Relaxed structures: CuZrP2

Hydrostatic pressure was applied to CuZrP2. The atoms and the lattice relaxed at each pressure.

CuZrP2 (P4/nmm), relaxed in PBEsol (VASP):
{"group": "P4/nmm", "origin": 2, "cell": {"a": 3.571, "c": 9.189}, "sites": [["Cu", "2a", 0.25, 0.75, 0], ["P", "2b", 0.25, 0.75, 0.5], ["P", "2c", 0.25, 0.25, 0.1737], ["Zr", "2c", 0.25, 0.25, 0.7195]]}

CuZrP2 (P4/nmm), relaxed in LDA (our DFT code):
{"group": "P4/nmm", "origin": 2, "cell": {"a": 3.545, "c": 9.112}, "sites": [["Cu", "2a", 0.25, 0.75, 0], ["P", "2b", 0.25, 0.75, 0.5], ["P", "2c", 0.25, 0.25, 0.1724], ["Zr", "2c", 0.25, 0.25, 0.7202]]}

CuZrP2 (P4/nmm), relaxed in mBEEF (VASP):
{"group": "P4/nmm", "origin": 2, "cell": {"a": 3.589, "c": 9.252}, "sites": [["Cu", "2a", 0.25, 0.75, 0], ["P", "2b", 0.25, 0.75, 0.5], ["P", "2c", 0.25, 0.25, 0.1728], ["Zr", "2c", 0.25, 0.25, 0.7163]]}

CuZrP2 (P4/nmm), relaxed in r2SCAN+D3(BJ)-ATM (our DFT code):
{"group": "P4/nmm", "origin": 2, "cell": {"a": 3.583, "c": 9.278}, "sites": [["Cu", "2a", 0.25, 0.75, 0], ["P", "2b", 0.25, 0.75, 0.5], ["P", "2c", 0.25, 0.25, 0.1716], ["Zr", "2c", 0.25, 0.25, 0.7177]]}

CuZrP2 (P4/nmm), relaxed in HSE06 (our DFT code):
{"group": "P4/nmm", "origin": 2, "cell": {"a": 3.577, "c": 9.37}, "sites": [["Cu", "2a", 0.25, 0.75, 0], ["P", "2b", 0.25, 0.75, 0.5], ["P", "2c", 0.25, 0.25, 0.1759], ["Zr", "2c", 0.25, 0.25, 0.7158]]}

CuZrP2 (P4/nmm), at 1.5 GPa, relaxed in r2SCAN (our DFT code):
{"group": "P4/nmm", "origin": 2, "cell": {"a": 3.585, "c": 9.285}, "sites": [["Cu", "2a", 0.25, 0.75, 0], ["P", "2b", 0.25, 0.75, 0.5], ["P", "2c", 0.25, 0.25, 0.1718], ["Zr", "2c", 0.25, 0.25, 0.7176]]}

CuZrP2 (P4/nmm), at 1.5 GPa, relaxed in PBEsol (VASP):
{"group": "P4/nmm", "origin": 2, "cell": {"a": 3.56, "c": 9.156}, "sites": [["Cu", "2a", 0.25, 0.75, 0], ["P", "2b", 0.25, 0.75, 0.5], ["P", "2c", 0.25, 0.25, 0.1739], ["Zr", "2c", 0.25, 0.25, 0.7197]]}

CuZrP2 (P4/nmm), at 1.5 GPa, relaxed in LDA (our DFT code):
{"group": "P4/nmm", "origin": 2, "cell": {"a": 3.535, "c": 9.081}, "sites": [["Cu", "2a", 0.25, 0.75, 0], ["P", "2b", 0.25, 0.75, 0.5], ["P", "2c", 0.25, 0.25, 0.1727], ["Zr", "2c", 0.25, 0.25, 0.7205]]}

CuZrP2 (P4/nmm), at 1.5 GPa, relaxed in mBEEF (VASP):
{"group": "P4/nmm", "origin": 2, "cell": {"a": 3.574, "c": 9.224}, "sites": [["Cu", "2a", 0.25, 0.75, 0], ["P", "2b", 0.25, 0.75, 0.5], ["P", "2c", 0.25, 0.25, 0.173], ["Zr", "2c", 0.25, 0.25, 0.7168]]}

CuZrP2 (P4/nmm), at 1.5 GPa, relaxed in r2SCAN+D3(BJ)-ATM (our DFT code):
{"group": "P4/nmm", "origin": 2, "cell": {"a": 3.571, "c": 9.246}, "sites": [["Cu", "2a", 0.25, 0.75, 0], ["P", "2b", 0.25, 0.75, 0.5], ["P", "2c", 0.25, 0.25, 0.1718], ["Zr", "2c", 0.25, 0.25, 0.718]]}

CuZrP2 (P4/nmm), at 1.5 GPa, relaxed in HSE06 (our DFT code):
{"group": "P4/nmm", "origin": 2, "cell": {"a": 3.566, "c": 9.334}, "sites": [["Cu", "2a", 0.25, 0.75, 0], ["P", "2b", 0.25, 0.75, 0.5], ["P", "2c", 0.25, 0.25, 0.176], ["Zr", "2c", 0.25, 0.25, 0.7162]]}

CuZrP2 (P4/nmm), at 3 GPa, relaxed in r2SCAN (our DFT code):
{"group": "P4/nmm", "origin": 2, "cell": {"a": 3.573, "c": 9.253}, "sites": [["Cu", "2a", 0.25, 0.75, 0], ["P", "2b", 0.25, 0.75, 0.5], ["P", "2c", 0.25, 0.25, 0.1719], ["Zr", "2c", 0.25, 0.25, 0.7179]]}

CuZrP2 (P4/nmm), at 3 GPa, relaxed in PBEsol (VASP):
{"group": "P4/nmm", "origin": 2, "cell": {"a": 3.549, "c": 9.125}, "sites": [["Cu", "2a", 0.25, 0.75, 0], ["P", "2b", 0.25, 0.75, 0.5], ["P", "2c", 0.25, 0.25, 0.1741], ["Zr", "2c", 0.25, 0.25, 0.72]]}

CuZrP2 (P4/nmm), at 3 GPa, relaxed in LDA (our DFT code):
{"group": "P4/nmm", "origin": 2, "cell": {"a": 3.525, "c": 9.052}, "sites": [["Cu", "2a", 0.25, 0.75, 0], ["P", "2b", 0.25, 0.75, 0.5], ["P", "2c", 0.25, 0.25, 0.1729], ["Zr", "2c", 0.25, 0.25, 0.7207]]}

CuZrP2 (P4/nmm), at 3 GPa, relaxed in mBEEF (VASP):
{"group": "P4/nmm", "origin": 2, "cell": {"a": 3.56, "c": 9.199}, "sites": [["Cu", "2a", 0.25, 0.75, 0], ["P", "2b", 0.25, 0.75, 0.5], ["P", "2c", 0.25, 0.25, 0.1732], ["Zr", "2c", 0.25, 0.25, 0.7171]]}

CuZrP2 (P4/nmm), at 3 GPa, relaxed in r2SCAN+D3(BJ)-ATM (our DFT code):
{"group": "P4/nmm", "origin": 2, "cell": {"a": 3.56, "c": 9.215}, "sites": [["Cu", "2a", 0.25, 0.75, 0], ["P", "2b", 0.25, 0.75, 0.5], ["P", "2c", 0.25, 0.25, 0.172], ["Zr", "2c", 0.25, 0.25, 0.7183]]}

CuZrP2 (P4/nmm), at 3 GPa, relaxed in HSE06 (our DFT code):
{"group": "P4/nmm", "origin": 2, "cell": {"a": 3.555, "c": 9.299}, "sites": [["Cu", "2a", 0.25, 0.75, 0], ["P", "2b", 0.25, 0.75, 0.5], ["P", "2c", 0.25, 0.25, 0.1761], ["Zr", "2c", 0.25, 0.25, 0.7166]]}

CuZrP2 (P4/nmm), at 6 GPa, relaxed in r2SCAN (our DFT code):
{"group": "P4/nmm", "origin": 2, "cell": {"a": 3.552, "c": 9.192}, "sites": [["Cu", "2a", 0.25, 0.75, 0], ["P", "2b", 0.25, 0.75, 0.5], ["P", "2c", 0.25, 0.25, 0.1723], ["Zr", "2c", 0.25, 0.25, 0.7185]]}

CuZrP2 (P4/nmm), at 6 GPa, relaxed in PBEsol (VASP):
{"group": "P4/nmm", "origin": 2, "cell": {"a": 3.53, "c": 9.065}, "sites": [["Cu", "2a", 0.25, 0.75, 0], ["P", "2b", 0.25, 0.75, 0.5], ["P", "2c", 0.25, 0.25, 0.1745], ["Zr", "2c", 0.25, 0.25, 0.7204]]}

CuZrP2 (P4/nmm), at 6 GPa, relaxed in LDA (our DFT code):
{"group": "P4/nmm", "origin": 2, "cell": {"a": 3.506, "c": 8.996}, "sites": [["Cu", "2a", 0.25, 0.75, 0], ["P", "2b", 0.25, 0.75, 0.5], ["P", "2c", 0.25, 0.25, 0.1733], ["Zr", "2c", 0.25, 0.25, 0.7211]]}

CuZrP2 (P4/nmm), at 6 GPa, relaxed in mBEEF (VASP):
{"group": "P4/nmm", "origin": 2, "cell": {"a": 3.535, "c": 9.151}, "sites": [["Cu", "2a", 0.25, 0.75, 0], ["P", "2b", 0.25, 0.75, 0.5], ["P", "2c", 0.25, 0.25, 0.1736], ["Zr", "2c", 0.25, 0.25, 0.7177]]}

CuZrP2 (P4/nmm), at 6 GPa, relaxed in r2SCAN+D3(BJ)-ATM (our DFT code):
{"group": "P4/nmm", "origin": 2, "cell": {"a": 3.539, "c": 9.156}, "sites": [["Cu", "2a", 0.25, 0.75, 0], ["P", "2b", 0.25, 0.75, 0.5], ["P", "2c", 0.25, 0.25, 0.1723], ["Zr", "2c", 0.25, 0.25, 0.7189]]}

CuZrP2 (P4/nmm), at 6 GPa, relaxed in HSE06 (our DFT code):
{"group": "P4/nmm", "origin": 2, "cell": {"a": 3.534, "c": 9.233}, "sites": [["Cu", "2a", 0.25, 0.75, 0], ["P", "2b", 0.25, 0.75, 0.5], ["P", "2c", 0.25, 0.25, 0.1762], ["Zr", "2c", 0.25, 0.25, 0.7173]]}
